Relaxed structures: SrAgBiSe3

Films of SrAgBiSe3 with (010) faces were cut to different thicknesses. Each has the bulk's composition, and bare surfaces. Indices refer to the conventional cell of the ordered crystal (P21/m). The in-plane lattice was held at the bulk's, and all atoms relaxed.

SrAgBiSe3 (P21/m), relaxed in r2SCAN+D3(BJ):
{"group": "P2_1/m", "cell": {"a": 8.518, "b": 4.206, "c": 9.26, "beta": 103.52}, "sites": [["Ag", "2e", 0.0857, 0.75, 0.0843], ["Bi", "2e", 0.3251, 0.25, 0.34], ["Se", "2e", 0.0953, 0.75, 0.3796], ["Se", "2e", 0.253, 0.25, 0.0083], ["Se", "2e", 0.4318, 0.25, 0.6602], ["Sr", "2e", 0.1923, 0.75, 0.7459]]}

The (010) surface of SrAgBiSe3 (P21/m), 4.2 Å film, relaxed in HSE06:
12
Lattice="9.2908 -0.0358 0 -1.9307 8.428 0 0 0 15.0897" pbc="T T F"
Se 2.594 4.793 6.009
Se 3.243 0.823 6.076
Ag -1.129 8.199 6.434
Se -0.48 2.102 6.8
Sr 5.938 1.622 7.192
Bi 5.195 5.633 7.46
Bi 2.165 2.759 7.629
Sr 1.422 6.77 7.898
Se 7.84 6.29 8.29
Ag 8.49 0.193 8.656
Se 4.117 7.569 9.014
Se 4.766 3.599 9.081

The (010) surface of SrAgBiSe3 (P21/m), 4.2 Å film, relaxed in PBEsol:
12
Lattice="9.1841 0.0003 0 -1.8766 8.275 0 0 0 15.0897" pbc="T T F"
Se 3.218 0.745 6.016
Se 2.626 4.751 5.988
Ag -1.007 8.067 6.545
Se 8.69 2.089 6.769
Sr 5.839 1.629 7.15
Bi 5.14 5.58 7.48
Bi 2.167 2.696 7.61
Sr 1.469 6.646 7.94
Se -1.382 6.186 8.32
Ag 8.315 0.208 8.545
Se 4.682 3.525 9.102
Se 4.089 7.531 9.074

The (010) surface of SrAgBiSe3 (P21/m), 4.2 Å film, relaxed in r2SCAN:
12
Lattice="9.3066 -0.0536 0 -1.9502 8.4144 0 0 0 15.0897" pbc="T T F"
Se 2.593 4.795 6.004
Se 3.244 0.782 6.06
Ag -1.115 8.168 6.499
Se -0.488 2.111 6.751
Sr 5.936 1.617 7.159
Bi 5.194 5.621 7.472
Bi 2.162 2.74 7.618
Sr 1.42 6.744 7.93
Se 7.844 6.25 8.339
Ag 8.471 0.193 8.591
Se 4.112 7.579 9.03
Se 4.764 3.566 9.086

The (010) surface of SrAgBiSe3 (P21/m), 4.2 Å film, relaxed in r2SCAN+D3(BJ):
12
Lattice="9.2602 -0.0548 0 -1.9422 8.293 0 0 0 15.0897" pbc="T T F"
Se 3.221 0.725 6.037
Se 2.596 4.748 6
Ag -1.122 7.991 6.502
Se 8.771 2.017 6.661
Sr 5.897 1.605 7.105
Bi 5.18 5.556 7.499
Bi 2.138 2.682 7.591
Sr 1.421 6.633 7.985
Se -1.453 6.221 8.429
Ag 8.44 0.247 8.588
Se 4.723 3.491 9.09
Se 4.097 7.513 9.052

The (010) surface of SrAgBiSe3 (P21/m), 6.3 Å film, relaxed in HSE06:
18
Lattice="9.2908 -0.0358 0 -1.9307 8.428 0 0 0 17.1795" pbc="T T F"
Se 6.779 7.376 5.952
Se 2.04 4.713 6.449
Se 3.61 0.761 6.563
Sr 6.749 1.134 6.644
Bi 4.54 5.392 6.588
Ag 1.017 0.838 6.83
Se -0.433 2.289 8.59
Bi 2.934 2.542 8.59
Se 5.628 3.607 8.59
Sr 0.979 6.737 8.59
Se 3.953 7.193 8.59
Ag 6.863 7.347 8.59
Ag 1.017 0.838 10.349
Sr 6.749 1.134 10.535
Se 3.61 0.761 10.616
Bi 4.54 5.392 10.591
Se 2.04 4.713 10.731
Se 6.779 7.376 11.228

The (010) surface of SrAgBiSe3 (P21/m), 6.3 Å film, relaxed in PBEsol:
18
Lattice="9.1841 0.0003 0 -1.8766 8.275 0 0 0 17.1795" pbc="T T F"
Se 6.841 7.298 6.042
Se 2.022 4.516 6.519
Se 3.584 0.637 6.561
Sr 6.674 1.153 6.65
Bi 4.498 5.404 6.642
Ag 1.046 0.869 7.065
Se -0.491 2.372 8.59
Bi 3.005 2.515 8.59
Se 5.768 3.684 8.59
Sr 0.804 6.464 8.59
Se 3.72 7.216 8.59
Ag 6.728 7.195 8.59
Ag 1.046 0.869 10.114
Sr 6.674 1.153 10.529
Bi 4.498 5.404 10.538
Se 3.584 0.637 10.619
Se 2.022 4.516 10.661
Se 6.841 7.298 11.138

The (010) surface of SrAgBiSe3 (P21/m), 6.3 Å film, relaxed in r2SCAN:
18
Lattice="9.3066 -0.0536 0 -1.9502 8.4144 0 0 0 17.1795" pbc="T T F"
Se 6.832 7.363 5.98
Se 2.025 4.665 6.449
Se 3.6 0.716 6.547
Sr 6.75 1.116 6.638
Bi 4.528 5.389 6.573
Ag 1.018 0.858 6.998
Se -0.502 2.362 8.59
Bi 2.974 2.522 8.59
Se 5.691 3.65 8.59
Sr 0.925 6.671 8.59
Se 3.916 7.198 8.59
Ag 6.866 7.251 8.59
Ag 1.018 0.858 10.181
Sr 6.75 1.116 10.542
Se 3.6 0.716 10.632
Bi 4.528 5.389 10.606
Se 2.025 4.665 10.731
Se 6.832 7.363 11.2

The (010) surface of SrAgBiSe3 (P21/m), 6.3 Å film, relaxed in r2SCAN+D3(BJ):
18
Lattice="9.2602 -0.0548 0 -1.9422 8.293 0 0 0 17.1795" pbc="T T F"
Se 6.817 7.246 5.989
Se 1.985 4.567 6.443
Se 3.601 0.682 6.539
Sr 6.726 1.125 6.636
Bi 4.486 5.315 6.562
Ag 1.024 0.868 7.002
Se -0.49 2.372 8.59
Bi 2.981 2.482 8.59
Se 5.697 3.633 8.59
Sr 0.87 6.524 8.59
Se 3.856 7.103 8.59
Ag 6.822 7.122 8.59
Ag 1.024 0.868 10.177
Sr 6.726 1.125 10.543
Se 3.601 0.682 10.64
Bi 4.486 5.315 10.617
Se 1.985 4.567 10.737
Se 6.817 7.246 11.191

The (010) surface of SrAgBiSe3 (P21/m), 8.4 Å film, relaxed in HSE06:
24
Lattice="9.2908 -0.0358 0 -1.9307 8.428 0 0 0 19.2692" pbc="T T F"
Se 5.858 7.8 5.113
Ag 0.729 0.113 5.953
Se 2.159 4.888 6.271
Se 3.097 0.793 6.468
Bi 4.722 5.757 6.748
Sr 6.343 1.339 6.804
Bi 2.478 2.833 8.204
Sr 0.995 6.791 8.416
Ag 6.778 7.816 8.48
Se 5.192 3.495 8.585
Se 4.025 7.457 8.724
Se 8.743 2.049 8.895
Se -1.383 6.344 10.375
Se 3.336 0.936 10.545
Se 2.168 4.897 10.684
Ag 0.582 0.577 10.789
Sr 6.366 1.601 10.853
Bi 4.882 5.559 11.065
Bi 2.638 2.635 12.521
Sr 1.017 7.054 12.465
Se 4.263 7.599 12.801
Se 5.201 3.505 12.998
Ag 6.631 8.279 13.316
Se 1.502 0.593 14.157

The (010) surface of SrAgBiSe3 (P21/m), 8.4 Å film, relaxed in PBEsol:
24
Lattice="9.1841 0.0003 0 -1.8766 8.275 0 0 0 19.2692" pbc="T T F"
Se 5.993 7.682 5.278
Ag 0.827 0.189 6.152
Se 2.141 4.823 6.305
Se 3.201 0.81 6.432
Sr 6.31 1.37 6.845
Bi 4.718 5.68 6.871
Bi 2.465 2.794 8.229
Sr 0.945 6.713 8.374
Ag 6.698 7.719 8.46
Se 5.226 3.485 8.678
Se 3.959 7.424 8.811
Se -0.46 2.076 8.924
Se 7.767 6.199 10.345
Se 3.348 0.852 10.458
Se 2.082 4.791 10.591
Ag 0.609 0.556 10.809
Sr 6.362 1.562 10.895
Bi 4.842 5.482 11.04
Bi 2.59 2.595 12.398
Sr 0.997 6.905 12.424
Se 4.107 7.466 12.837
Se 5.167 3.453 12.965
Ag 6.481 8.086 13.117
Se 1.314 0.594 13.992

The (010) surface of SrAgBiSe3 (P21/m), 8.4 Å film, relaxed in r2SCAN:
24
Lattice="9.3066 -0.0536 0 -1.9502 8.4144 0 0 0 19.2692" pbc="T T F"
Se 5.905 7.78 5.125
Ag 0.75 0.099 6.037
Se 2.137 4.874 6.277
Se 3.13 0.777 6.453
Sr 6.37 1.346 6.791
Bi 4.723 5.749 6.762
Bi 2.476 2.818 8.205
Sr 0.97 6.777 8.416
Ag 6.798 7.791 8.471
Se 5.225 3.498 8.596
Se 4.02 7.47 8.736
Se 8.786 2.047 8.888
Se -1.43 6.314 10.381
Se 3.337 0.891 10.533
Se 2.132 4.863 10.674
Ag 0.559 0.57 10.798
Sr 6.387 1.583 10.853
Bi 4.881 5.543 11.064
Bi 2.634 2.612 12.507
Sr 0.986 7.015 12.478
Se 4.226 7.584 12.816
Se 5.219 3.487 12.992
Ag 6.607 8.262 13.232
Se 1.451 0.581 14.144

The (010) surface of SrAgBiSe3 (P21/m), 8.4 Å film, relaxed in r2SCAN+D3(BJ):
24
Lattice="9.2602 -0.0548 0 -1.9422 8.293 0 0 0 19.2692" pbc="T T F"
Se 5.892 7.658 5.124
Ag 0.764 0.093 6.05
Se 2.051 4.782 6.288
Se 3.145 0.747 6.456
Bi 4.652 5.65 6.745
Sr 6.355 1.357 6.768
Bi 2.448 2.762 8.221
Sr 0.936 6.668 8.436
Ag 6.753 7.661 8.473
Se 5.216 3.473 8.599
Se 3.984 7.376 8.722
Se 8.764 2.042 8.864
Se -1.446 6.197 10.405
Se 3.334 0.862 10.547
Se 2.102 4.765 10.67
Ag 0.565 0.577 10.796
Sr 6.382 1.57 10.833
Bi 4.87 5.476 11.048
Bi 2.667 2.588 12.524
Sr 0.963 6.881 12.501
Se 4.173 7.491 12.813
Se 5.267 3.456 12.981
Ag 6.554 8.145 13.219
Se 1.426 0.58 14.145

The (010) surface of SrAgBiSe3 (P21/m), 10.4 Å film, relaxed in HSE06:
30
Lattice="9.2908 -0.0358 0 -1.9307 8.428 0 0 0 21.3589" pbc="T T F"
Se 5.798 7.717 4.841
Ag 0.491 0.222 6.215
Se 2.534 4.897 6.289
Se 3.141 0.596 6.399
Sr 6.237 1.134 6.597
Bi 5.059 5.788 6.579
Bi 2.722 2.648 8.148
Se -0.399 1.915 8.285
Se 5.421 3.315 8.566
Sr 1.258 6.797 8.613
Se 4.321 7.348 8.695
Ag 7.253 7.927 9.177
Se 3.38 0.75 10.679
Sr 6.601 1.431 10.679
Ag 0.854 1.888 10.679
Se 2.182 4.634 10.679
Bi 4.877 5.166 10.679
Se -1.303 6.054 10.679
Ag 7.253 7.927 12.182
Sr 1.258 6.797 12.746
Se 4.321 7.348 12.664
Se 5.421 3.315 12.793
Se -0.399 1.915 13.074
Bi 2.722 2.648 13.21
Sr 6.237 1.134 14.762
Bi 5.059 5.788 14.78
Se 3.141 0.596 14.96
Ag 0.491 0.222 15.144
Se 2.534 4.897 15.07
Se 5.798 7.717 16.518

The (010) surface of SrAgBiSe3 (P21/m), 10.4 Å film, relaxed in PBEsol:
30
Lattice="9.1841 0.0003 0 -1.8766 8.275 0 0 0 21.3589" pbc="T T F"
Se 5.897 7.613 4.926
Se 2.479 4.839 6.334
Ag 0.509 0.2 6.398
Se 3.106 0.562 6.412
Sr 6.173 1.139 6.606
Bi 5.026 5.708 6.66
Bi 2.682 2.617 8.198
Se -0.378 1.926 8.339
Se 5.416 3.296 8.571
Sr 1.207 6.677 8.612
Se 4.246 7.307 8.756
Ag 7.125 7.801 9.189
Se 3.401 0.725 10.679
Sr 6.613 1.488 10.679
Ag 0.918 1.711 10.679
Se 2.105 4.523 10.679
Bi 4.827 5.129 10.679
Se -1.32 5.906 10.679
Ag 7.125 7.801 12.17
Se 4.246 7.307 12.602
Sr 1.207 6.677 12.747
Se 5.416 3.296 12.788
Se -0.378 1.926 13.02
Bi 2.682 2.617 13.161
Bi 5.026 5.708 14.699
Sr 6.173 1.139 14.752
Se 3.106 0.562 14.947
Ag 0.509 0.2 14.961
Se 2.479 4.839 15.025
Se 5.897 7.613 16.433

The (010) surface of SrAgBiSe3 (P21/m), 10.4 Å film, relaxed in r2SCAN:
30
Lattice="9.3066 -0.0536 0 -1.9502 8.4144 0 0 0 21.3589" pbc="T T F"
Se 5.844 7.702 4.859
Ag 0.495 0.188 6.305
Se 2.519 4.874 6.278
Se 3.138 0.564 6.386
Sr 6.244 1.133 6.584
Bi 5.062 5.772 6.594
Bi 2.71 2.632 8.141
Se -0.41 1.952 8.297
Se 5.429 3.303 8.567
Sr 1.221 6.757 8.598
Se 4.294 7.352 8.706
Ag 7.264 7.926 9.186
Se 3.397 0.702 10.679
Sr 6.639 1.434 10.679
Ag 0.904 1.835 10.679
Se 2.144 4.601 10.679
Bi 4.861 5.162 10.679
Se -1.354 6.041 10.679
Ag 7.264 7.926 12.173
Se 4.294 7.352 12.653
Se 5.429 3.303 12.792
Sr 1.221 6.757 12.761
Se -0.41 1.952 13.062
Bi 2.71 2.632 13.218
Sr 6.244 1.133 14.775
Bi 5.062 5.772 14.765
Se 3.138 0.564 14.973
Ag 0.495 0.188 15.054
Se 2.519 4.874 15.081
Se 5.844 7.702 16.5

The (010) surface of SrAgBiSe3 (P21/m), 10.4 Å film, relaxed in r2SCAN+D3(BJ):
30
Lattice="9.2602 -0.0548 0 -1.9422 8.293 0 0 0 21.3589" pbc="T T F"
Se 5.831 7.596 4.854
Ag 0.506 0.184 6.32
Se 2.491 4.791 6.275
Se 3.138 0.53 6.38
Sr 6.221 1.145 6.569
Bi 5.035 5.681 6.594
Bi 2.696 2.577 8.151
Se -0.403 1.959 8.292
Se 5.414 3.261 8.58
Sr 1.193 6.63 8.596
Se 4.258 7.261 8.698
Ag 7.218 7.809 9.187
Se 3.373 0.673 10.679
Sr 6.615 1.416 10.679
Ag 0.878 1.844 10.679
Se 2.122 4.519 10.679
Bi 4.844 5.104 10.679
Se -1.362 5.922 10.679
Ag 7.218 7.809 12.172
Se 4.258 7.261 12.661
Se 5.414 3.261 12.779
Sr 1.193 6.63 12.762
Se -0.403 1.959 13.067
Bi 2.696 2.577 13.208
Sr 6.221 1.145 14.79
Bi 5.035 5.681 14.765
Ag 0.506 0.184 15.039
Se 3.138 0.53 14.979
Se 2.491 4.791 15.083
Se 5.831 7.596 16.505
